Relaxed structures: Ge3Si2

The amount of P in Ge3Si2 was varied, by putting it in place of one Ge atom (site 1 of 6) in cells of 30 and 10 atoms. In each cell the atoms and the lattice relaxed.

Ge3Si2 (R3m), relaxed in PBE (Quantum ESPRESSO):
{"group": "R3m", "cell": {"a": 3.982, "c": 48.747}, "sites": [["Ge", "3a", 0, 0, 0.1507], ["Ge", "3a", 0, 0, 0.2018], ["Ge", "3a", 0, 0, 0.3978], ["Ge", "3a", 0, 0, 0.6012], ["Ge", "3a", 0, 0, 0.7489], ["Ge", "3a", 0, 0, 0.7998], ["Si", "3a", 0, 0, 0.348], ["Si", "3a", 0, 0, 0.5514], ["Si", "3a", 0, 0, 0.9509], ["Si", "3a", 0, 0, 0.9995]]}

P substituting for Ge (site 1 of 6) in Ge3Si2 (R3m), 5.56% P, relaxed in PBE (Quantum ESPRESSO):
30
Lattice="5.9679 -3.4456 0.0074 5.9691 3.4476 0.0037 -1.9742 1.1398 16.1754" pbc="T T T"
Si 5.966 -3.445 0.007
Si 3.98 -0.007 0.002
Si 7.965 0.004 0.006
Si -0.008 0.005 2.364
Si 3.981 -0.018 2.368
Si 7.975 0.009 2.372
Ge 1.984 -1.146 3.164
Ge 5.979 -1.146 3.158
Ge 3.983 2.288 3.154
Si 1.99 -1.149 5.596
Si 5.977 -1.148 5.583
Si 3.984 2.291 5.58
Ge 3.988 -2.302 6.369
Ge 5.968 1.144 6.383
Ge 1.994 1.153 6.379
Ge 3.998 -2.308 8.864
Ge 5.963 1.138 8.875
Ge 1.997 1.16 8.871
Ge 0.026 -0.015 9.722
Ge 3.964 -0.018 9.728
Ge 7.967 0.023 9.731
Ge 0.043 -0.025 12.21
Ge 3.959 -0.024 12.218
Ge 7.969 0.031 12.222
P 2.001 -1.155 13.074
Ge 5.978 -1.156 13.108
Ge 3.991 2.294 13.104
Si 2.008 -1.16 15.423
Si 5.984 -1.157 15.511
Si 3.995 2.289 15.507

P substituting for Ge (site 1 of 6) in Ge3Si2 (R3m), 16.7% P, relaxed in PBE (Quantum ESPRESSO) (doubtful: the k-mesh, or the interpolation on it, may be too coarse):
10
Lattice="-4.0069 0 0 2.0035 -3.4701 0 2.0035 1.1567 15.8169" pbc="T T T"
Si 0 0 2.27
Ge -2.003 -1.157 3.041
Si -2.003 -1.157 5.469
Ge 0 -2.313 6.238
Ge 0 -2.313 8.732
Ge 0 0 9.567
Ge 0 0 12.068
P 2.003 -1.157 12.775
Si 2.003 -1.157 15.066
Si 0 -2.313 15.721
